Crystal record: TaHf2NbCN3 (P4mm)

TaHf2NbCN3 was built from TaNb3CN3 (P4mm; itself made from NbN by substitution) by replacing 66.7% of the Nb by W in an ordered pattern, then replacing W by Hf.

The geometry is from LDA (VASP, 520 eV cutoff) under symmetry constraints. Values from the machine-learned potential PET-OMat-S follow a separate relaxation.

Computing times, on virtual CPUs of a shared server
Method | k-points | One run
LDA (VASP) | 13×13×4 | 2.5 min on 1 CPU
r2SCAN (VASP) | 13×13×4 | 2.9 min on 2 CPUs
PET-OMat-S | n/a | 1.2 s on 1 CPU
One run is the wall time to compute the 8-atom cell from scratch, at fixed geometry with those k-points, plus any analysis of its bands, orbitals and charges, which differs between methods.

The density of states is a broadened average over interpolated bands, and can be 20% or more from the value at the Fermi level itself. The formation energy's elemental references include diamond-cubic C.

Property | LDA | PET-OMat-S
Formation energy (eV/atom) | −1.551 | −1.236
Volume per atom (Å³) | 10.91 | 11.48
Bulk modulus (GPa) | n/a | 267
Density of states at E_F (states/eV per atom) | 0.35 | n/a

It has no band gap in LDA, and the states at the Fermi level are mainly Nb d, Hf d and Ta d.

At 0 K, PET-OMat-S finds it unstable, with imaginary vibration in a supercell of 32 atoms (down to 95i cm⁻¹).

The crystal is tetragonal (P4mm). Its primitive cell in JSON:
{"lattice_angstrom": [[3.1409, 0.0, 0.0], [0.0, 3.1409, 0.0], [0.0, 0.0, 8.8442]], "species": ["C", "N", "N", "N", "Nb", "Hf", "Hf", "Ta"], "fractional": [[0.0, 0.0, 0.4983], [0.0, 0.0, 0.0026], [0.5, 0.5, 0.7503], [0.5, 0.5, 0.2491], [0.0, 0.0, 0.7448], [0.5, 0.5, 0.5017], [0.5, 0.5, 0.9974], [0.0, 0.0, 0.2558]]}